Tetragonal Mg4HfAg5 from first principles

Mg4HfAg5 was built from Mg4ZrAg5 (P4/mmm) by replacing Zr by Hf.

The geometry is from r2SCAN (VASP, 450 eV cutoff) under symmetry constraints. Single-point runs followed with LAK (VASP). Values from PBEsol (VASP) and the machine-learned potential PET-OMat-S follow a separate relaxation.

Computing times, on virtual CPUs of a shared AMD EPYC server
Method | k-points | One run
r2SCAN (VASP) | 9×9×2 | 4.1 min on 1 CPU
PBEsol (VASP) | 9×9×2 | 1.8 min on 1 CPU
r2SCAN+SOC (VASP) | 9×9×2 | 4 min on 6 CPUs
LAK (VASP) | 9×9×2 | 13 min on 1 CPU
TM (VASP) | 9×9×2 | 54 s on 8 CPUs
PET-OMat-S | n/a | under 1 s on 1 CPU
One run is the wall time to compute the 10-atom cell from scratch, at fixed geometry with those k-points, plus any analysis of its bands, orbitals and charges, which differs between methods.

Optical values are for the mean permittivity over polarisations, from direct transitions, broadened by 0.1 eV or more, and lack excitons, local fields and phonons. They have a k-mesh of their own (14×14×4), which can leave them a few per cent off. Free electrons have Gaussian fillings of 0.2 eV here, and an assumed damping of 0.1 eV. In tests on known metals, the reflectance of orange or red light was typically 5 points off, but up to 30 in coloured ones such as copper and gold. In tests on known crystals, the index and extinction at 193 nm were typically 0.1 off, and at times 0.6. The density of states is a broadened average over interpolated bands, and can be 20% or more from the value at the Fermi level itself.

The crystal is tetragonal (P4/mmm). Its primitive cell in POSCAR format:
Mg4HfAg5
1.0
0 -2.2589 2.2589
0 2.2589 2.2589
-17.8203 0 0
Mg Hf Ag
4 1 5
Direct
0 0 0.2057
0 0 0.7943
0 0 0.4024
0 0 0.5976
0 0 0
0.5 0.5 0.5
0.5 0.5 0.1075
0.5 0.5 0.8925
0.5 0.5 0.3046
0.5 0.5 0.6954

At 0 K, PET-OMat-S finds no imaginary vibration in a supercell of 40 atoms.

Property | Method and value
Formation energy (eV/atom) | r2SCAN gives −0.151, PBEsol gives −0.191, PET-OMat-S gives −0.192
Volume per atom (Å³) | r2SCAN gives 18.19, PBEsol gives 17.87, PET-OMat-S gives 18.75
Reflectance at 589 nm (%) | r2SCAN gives 57.6, PBEsol gives 69.9, LAK gives 50.5
Refractive index at 589 nm | r2SCAN gives 2.46, PBEsol gives 1.99, LAK gives 1.92
Extinction coefficient at 193 nm | r2SCAN gives 1.48, PBEsol gives 1.43, LAK gives 1.47
Bulk modulus (GPa) | PET-OMat-S gives 70
Density of states at E_F (states/eV per atom) | r2SCAN gives 0.45, PBEsol gives 0.48, LAK gives 0.45

It has no band gap in r2SCAN.